Cubic Hg3As2 from first principles

Hg3As2 was modelled from Cd3As2 (Pn-3m) by replacing Cd by Hg.

We optimised the atoms and lattice with plane-wave PBEsol in Quantum ESPRESSO, keeping the symmetry. We then ran r2SCAN (GPAW) on the result. For comparison we relaxed it with the machine-learned potential PET-OMAD-S and PBE (GPAW).

Computing times, on virtual CPUs of a shared server
Method | k-points | One run
PBEsol (Quantum ESPRESSO) | 5×5×5 | not given
PBE (GPAW) | 5×5×5 | 2.1 min on 2 CPUs
r2SCAN (GPAW) | 5×5×5 | 13 min on 8 CPUs
HSE06 (VASP) | 3×3×3 | not given
PET-OMAD-S | n/a | under 1 s on 1 CPU
One run is the wall time to compute the 10-atom cell from scratch, at fixed geometry with those k-points, plus any analysis of its bands, orbitals and charges, which differs between methods.

A machine-learned potential finds that this structure, once disturbed, distorts and gains at least 164 meV per atom. The density of states is a broadened average over interpolated bands, and can be 20% or more from the value at the Fermi level itself.

The crystal is cubic (Pn-3m). Its primitive cell in extended XYZ format, in Å:
10
Lattice="6.4304 0 0 0 6.4304 0 0 0 6.4304" pbc="T T T"
As 1.608 4.823 4.823
As 4.823 4.823 1.608
As 4.823 1.608 4.823
As 1.608 1.608 1.608
Hg 3.215 0 3.215
Hg 3.215 3.215 0
Hg 0 3.215 0
Hg 0 0 3.215
Hg 3.215 0 0
Hg 0 3.215 3.215

Property | Method and value
Formation energy (eV/atom) | PBEsol gives 0.314, PET-OMAD-S gives 0.296
Volume per atom (Å³) | PBEsol gives 26.59, PET-OMAD-S gives 26.46, PBE gives 28.47
Bulk modulus (GPa) | PET-OMAD-S gives 54
Density of states at E_F (states/eV per atom) | PBEsol gives 0.47, r2SCAN gives 0.39, PBE gives 0.51

It has no band gap in PBEsol.

At 0 K, PET-OMAD-S finds it unstable, with imaginary vibration at the zone centre (down to 40i cm⁻¹). In PBEsol it is unstable against its elements.